Relaxed structures: SnSi2

Films of SnSi2 with (100) faces were cut to different thicknesses. Each has the bulk's composition, and bare surfaces. The in-plane lattice was held at the bulk's, and all atoms relaxed.

The (100) surface of SnSi2 (I4/mmm), 5.0 Å film, relaxed in PBEsol (GPAW):
9
Lattice="10.2237 0 0 0 3.3134 0 0 0 16.334" pbc="T T F"
Sn 5.112 1.657 6.57
Si 2.012 1.657 6.903
Si 8.212 1.657 6.903
Sn 0 0 8.167
Si 3.303 0 8.167
Si 6.92 0 8.167
Si 2.012 1.657 9.431
Si 8.212 1.657 9.431
Sn 5.112 1.657 9.764

The (100) surface of SnSi2 (I4/mmm), 6.7 Å film, relaxed in PBEsol (GPAW):
12
Lattice="10.2237 0 0 0 3.3134 0 0 0 18.0011" pbc="T T F"
Sn 5.112 1.657 5.877
Sn 0 0 7.074
Si 2.713 1.657 7.321
Si 7.511 1.657 7.321
Si 3.892 0 8.681
Si 6.332 0 8.681
Si 1.22 1.657 9.32
Si 9.003 1.657 9.32
Si 2.399 0 10.68
Si 7.825 0 10.68
Sn 5.112 1.657 10.927
Sn 0 0 12.124

The (100) surface of SnSi2 (I4/mmm), 8.3 Å film, relaxed in PBEsol (GPAW):
15
Lattice="10.2237 0 0 0 3.3134 0 0 0 19.6681" pbc="T T F"
Sn 5.112 1.657 6.496
Si 2.099 1.657 6.893
Si 8.124 1.657 6.893
Sn 0 0 8.106
Si 3.272 0 8.216
Si 6.952 0 8.216
Si 2.066 1.657 9.834
Sn 5.112 1.657 9.834
Si 8.158 1.657 9.834
Si 3.272 0 11.453
Si 6.952 0 11.453
Sn 0 0 11.562
Si 2.099 1.657 12.775
Si 8.124 1.657 12.775
Sn 5.112 1.657 13.172
